Magnetic moments of Rb4CuVF8 (P4/mmm)

The starting structure is that of K2CuF4 (I4/mcm), with the Cu on one of its sites replaced by V, and K replaced by Rb.

Method
VASP relaxed the atoms and the lattice in PBE+U, with PBE PAW potentials (F, V_pv, Cu, Rb_sv), a 520 eV cutoff, Gaussian smearing of 0.05 eV, U = 3.25 eV on V d and 4×4×4 k-points along the computed cell's own vectors. r2SCAN was run once at that geometry, with no U, from the same starting spins. The spins are collinear and spin–orbit coupling is left out, so no moment has an orbital part. An atom's moment is the part within a sphere round it, so the atoms' moments needn't add up to the cell's. In a test, such moments on V to Ni lay typically 0.2 to 0.4 μB from measured ordered moments. In a test, a search of spin orders like the one below ended with antiparallel spins for three in four known antiferromagnets, and with parallel ones for seven in eight ferromagnets.

Computing times, on virtual CPUs of a shared Intel Xeon server
Method | k-points | Work | Runs | Total CPU time
PBE+U (VASP) | 4×4×4 | 1 cell of 28 atoms, relaxed | 6 | 24 h
r2SCAN (VASP) | 4×4×4 | 1 cell of 28 atoms, fixed geometry | 1 | 7.8 h
A total includes any relaxation, mostly from another method's geometry, and further runs for band edges, spin states, other properties or references, whose cells and meshes can differ.

In a metal, r2SCAN tends to overstate moments. The PBE+U formation energy is against the pure elements, each relaxed by the same method but with no U on V. It includes the fitted corrections of Wang et al. (2021) that the Materials Project uses: −0.462 eV for each F and −1.700 eV for each V. In a test on known compounds, such values lay typically 0.05 eV per atom from measured enthalpies, and over 0.18 in one case of ten. It doesn't show whether the crystal is stable against other compounds.

Structure
The crystal is tetragonal, P4/mmm (No. 123), with a = 4.225 Å, c = 13.999 Å. These and the sites are of the conventional cell, and the computed one has 28 atoms.

Element | Site | Position | Spin moment in PBE+U (μB) | Spin moment in r2SCAN (μB)
F | 2g | 0, 0, 0.3516 | 0.04 | 0.04
F | 2e | 0, 1/2, 1/2 | 0.06 | 0.05
F | 2h | 1/2, 1/2, 0.1483 | 0.00 | 0.01
F | 2f | 0, 1/2, 0 | 0.01 | 0.01
V | 1c | 1/2, 1/2, 0 | 2.59 | 2.53
Cu | 1b | 0, 0, 1/2 | 0.61 | 0.62
Rb | 2g | 0, 0, 0.1554 | 0.00 | 0.00
Rb | 2h | 1/2, 1/2, 0.3626 | 0.00 | 0.00

Results
Property | Method and value
Net spin moment of the 28-atom cell | PBE+U gives 7.22 μB, r2SCAN gives 7.12 μB
Formation energy | PBE+U gives −2.783 eV/atom
Volume | PBE+U gives 17.85 Å³ per atom

In PBE+U the state given has parallel spins, and no gap or one of under 0.1 eV. Its spins started with sizes of 3 μB on V and 1 μB on Cu. The crystal was first relaxed from a start with parallel spins, and two other patterns of signs were then tried at that geometry. The first state is the one given. The nearest other had antiparallel spins that don't cancel, with a net moment of 4.00 μB for this cell, and lay within 1 meV per atom of Cu or V of it, above or below. So small a difference leaves the true order open. The relaxation kept the symmetry of the atoms and their starting spins. Any distortions of under 0.02 Å were then averaged out. The crystal started in the space group I4/mcm and ended in P4/mmm.